Relaxed structures: Ge2Sc2S2Te3

Hydrostatic pressure was applied to Ge2Sc2S2Te3. The atoms and the lattice relaxed at each pressure.

Ge2Sc2S2Te3 (Cm), unstable to distortion according to a learned potential, relaxed in WC (SIESTA):
{"group": "Cm", "cell": {"a": 12.645, "b": 5.658, "c": 8.926, "beta": 134.36}, "sites": [["Ge", "2a", 0.0115, 0.5, 0.0235], ["Ge", "2a", 0.276, 0, 0.1806], ["S", "2a", 0.0106, 0, 0.0025], ["S", "2a", 0.3202, 0.5, 0.2429], ["Sc", "2a", 0.0665, 0, 0.3458], ["Sc", "2a", 0.4132, 0.5, 0.6018], ["Te", "2a", 0.1094, 0.5, 0.422], ["Te", "2a", 0.2053, 0, 0.7917], ["Te", "2a", 0.3873, 0, 0.5892]]}

Ge2Sc2S2Te3 (Cm), at 1.5 GPa, relaxed in r2SCAN (VASP):
{"group": "Cm", "cell": {"a": 12.66, "b": 5.667, "c": 8.929, "beta": 134.32}, "sites": [["Ge", "2a", 0.0028, 0.5, 0.0148], ["Ge", "2a", 0.2728, 0, 0.1806], ["S", "2a", 0.0146, 0, 0.0059], ["S", "2a", 0.3223, 0.5, 0.2436], ["Sc", "2a", 0.0708, 0, 0.3557], ["Sc", "2a", 0.4123, 0.5, 0.6012], ["Te", "2a", 0.1075, 0.5, 0.4131], ["Te", "2a", 0.2073, 0, 0.7956], ["Te", "2a", 0.3895, 0, 0.5895]]}

Ge2Sc2S2Te3 (Cm), at 1.5 GPa, relaxed in PBE (VASP):
{"group": "Cm", "cell": {"a": 12.663, "b": 5.675, "c": 8.936, "beta": 134.24}, "sites": [["Ge", "2a", 0.0082, 0.5, 0.0197], ["Ge", "2a", 0.2748, 0, 0.1798], ["S", "2a", 0.013, 0, 0.0045], ["S", "2a", 0.3208, 0.5, 0.243], ["Sc", "2a", 0.068, 0, 0.3498], ["Sc", "2a", 0.4129, 0.5, 0.6021], ["Te", "2a", 0.1081, 0.5, 0.4183], ["Te", "2a", 0.2065, 0, 0.7935], ["Te", "2a", 0.3877, 0, 0.5892]]}

Ge2Sc2S2Te3 (Cm), at 1.5 GPa, relaxed in WC (SIESTA):
{"group": "Cm", "cell": {"a": 12.546, "b": 5.609, "c": 8.843, "beta": 134.56}, "sites": [["Ge", "2a", 0.0133, 0.5, 0.0254], ["Ge", "2a", 0.2766, 0, 0.1797], ["S", "2a", 0.0082, 0, 0.9989], ["S", "2a", 0.3176, 0.5, 0.2383], ["Sc", "2a", 0.0662, 0, 0.3441], ["Sc", "2a", 0.4124, 0.5, 0.6022], ["Te", "2a", 0.11, 0.5, 0.4272], ["Te", "2a", 0.2057, 0, 0.7921], ["Te", "2a", 0.39, 0, 0.5922]]}

Ge2Sc2S2Te3 (Cm), at 3 GPa, relaxed in r2SCAN (VASP):
{"group": "Cm", "cell": {"a": 12.545, "b": 5.621, "c": 8.845, "beta": 134.43}, "sites": [["Ge", "2a", 0.0061, 0.5, 0.0174], ["Ge", "2a", 0.2734, 0, 0.1791], ["S", "2a", 0.0125, 0, 0.0031], ["S", "2a", 0.3189, 0.5, 0.2388], ["Sc", "2a", 0.0703, 0, 0.3541], ["Sc", "2a", 0.4118, 0.5, 0.6021], ["Te", "2a", 0.1075, 0.5, 0.4173], ["Te", "2a", 0.2078, 0, 0.7962], ["Te", "2a", 0.3918, 0, 0.5919]]}

Ge2Sc2S2Te3 (Cm), at 3 GPa, relaxed in PBE (VASP):
{"group": "Cm", "cell": {"a": 12.549, "b": 5.627, "c": 8.849, "beta": 134.38}, "sites": [["Ge", "2a", 0.0112, 0.5, 0.0225], ["Ge", "2a", 0.2752, 0, 0.1782], ["S", "2a", 0.0106, 0, 0.0012], ["S", "2a", 0.3176, 0.5, 0.2382], ["Sc", "2a", 0.0677, 0, 0.3484], ["Sc", "2a", 0.4121, 0.5, 0.6028], ["Te", "2a", 0.1084, 0.5, 0.4232], ["Te", "2a", 0.2069, 0, 0.7937], ["Te", "2a", 0.3904, 0, 0.5918]]}

Ge2Sc2S2Te3 (Cm), at 3 GPa, relaxed in WC (SIESTA):
{"group": "Cm", "cell": {"a": 12.45, "b": 5.568, "c": 8.77, "beta": 134.68}, "sites": [["Ge", "2a", 0.0152, 0.5, 0.0277], ["Ge", "2a", 0.2765, 0, 0.1786], ["S", "2a", 0.0061, 0, 0.9962], ["S", "2a", 0.3154, 0.5, 0.2338], ["Sc", "2a", 0.0667, 0, 0.3438], ["Sc", "2a", 0.4112, 0.5, 0.6013], ["Te", "2a", 0.1104, 0.5, 0.4315], ["Te", "2a", 0.2058, 0, 0.7921], ["Te", "2a", 0.3928, 0, 0.5949]]}

Ge2Sc2S2Te3 (Cm), at 6 GPa, relaxed in r2SCAN (VASP):
{"group": "Cm", "cell": {"a": 12.364, "b": 5.543, "c": 8.711, "beta": 134.63}, "sites": [["Ge", "2a", 0.0107, 0.5, 0.0217], ["Ge", "2a", 0.2741, 0, 0.1772], ["S", "2a", 0.0091, 0, 0.9991], ["S", "2a", 0.3138, 0.5, 0.2307], ["Sc", "2a", 0.0701, 0, 0.352], ["Sc", "2a", 0.4103, 0.5, 0.6019], ["Te", "2a", 0.1078, 0.5, 0.4246], ["Te", "2a", 0.2082, 0, 0.7966], ["Te", "2a", 0.3958, 0, 0.5963]]}

Ge2Sc2S2Te3 (Cm), at 6 GPa, relaxed in PBE (VASP):
{"group": "Cm", "cell": {"a": 12.368, "b": 5.545, "c": 8.711, "beta": 134.64}, "sites": [["Ge", "2a", 0.0149, 0.5, 0.027], ["Ge", "2a", 0.2753, 0, 0.1764], ["S", "2a", 0.0066, 0, 0.9962], ["S", "2a", 0.3131, 0.5, 0.2296], ["Sc", "2a", 0.0683, 0, 0.3469], ["Sc", "2a", 0.41, 0.5, 0.6012], ["Te", "2a", 0.109, 0.5, 0.4318], ["Te", "2a", 0.2072, 0, 0.7937], ["Te", "2a", 0.3956, 0, 0.5972]]}

Ge2Sc2S2Te3 (Cm), at 6 GPa, relaxed in WC (SIESTA):
{"group": "Cm", "cell": {"a": 12.232, "b": 5.491, "c": 8.651, "beta": 134.68}, "sites": [["Ge", "2a", 0.2238, 0.5, 0.6254], ["Ge", "2a", 0.483, 0, 0.9978], ["S", "2a", 0.1881, 0, 0.6014], ["S", "2a", 0.4975, 0.5, 0.9864], ["Sc", "2a", 0.0917, 0, 0.7808], ["Sc", "2a", 0.4319, 0.5, 0.2067], ["Te", "2a", 0.1011, 0.5, 0.8039], ["Te", "2a", 0.2943, 0.5, 0.3805], ["Te", "2a", 0.3884, 0, 0.2171]]}
